Relaxed structures: CoNi2Si6

Biaxial strain was applied to CoNi2Si6 in the (0001) plane. Positive strain is tensile. Indices refer to the conventional cell of the ordered crystal (P-3m1). On the cubic axes of the simpler crystal in which Co and Ni aren't told apart, (0001) is of the type {111}. The atoms and the rest of the lattice relaxed, so that the only stress is the imposed one.

CoNi2Si6 (P-3m1), -0.5% biaxial strain in the (0001) plane, relaxed in PBE (VASP):
{"group": "P-3m1", "cell": {"a": 3.801, "c": 9.359}, "sites": [["Co", "1a", 0, 0, 0], ["Ni", "2d", "1/3", "2/3", 0.666], ["Si", "2c", 0, 0, 0.2443], ["Si", "2d", "1/3", "2/3", 0.4156], ["Si", "2d", "1/3", "2/3", 0.9212]]}

CoNi2Si6 (P-3m1), +0.5% biaxial strain in the (0001) plane, relaxed in PBE (VASP):
{"group": "P-3m1", "cell": {"a": 3.839, "c": 9.311}, "sites": [["Co", "1a", 0, 0, 0], ["Ni", "2d", "1/3", "2/3", 0.666], ["Si", "2c", 0, 0, 0.2454], ["Si", "2d", "1/3", "2/3", 0.4144], ["Si", "2d", "1/3", "2/3", 0.9224]]}

CoNi2Si6 (P-3m1), +1% biaxial strain in the (0001) plane, relaxed in PBE (VASP):
{"group": "P-3m1", "cell": {"a": 3.858, "c": 9.29}, "sites": [["Co", "1a", 0, 0, 0], ["Ni", "2d", "1/3", "2/3", 0.666], ["Si", "2c", 0, 0, 0.2459], ["Si", "2d", "1/3", "2/3", 0.4138], ["Si", "2d", "1/3", "2/3", 0.9229]]}

CoNi2Si6 (P-3m1), +1% biaxial strain in the (0001) plane, other dimensions held, relaxed in PBE (VASP):
{"group": "P-3m1", "cell": {"a": 3.858, "c": 9.333}, "sites": [["Co", "1a", 0, 0, 0], ["Ni", "2d", "1/3", "2/3", 0.6661], ["Si", "2c", 0, 0, 0.2456], ["Si", "2d", "1/3", "2/3", 0.4142], ["Si", "2d", "1/3", "2/3", 0.9226]]}
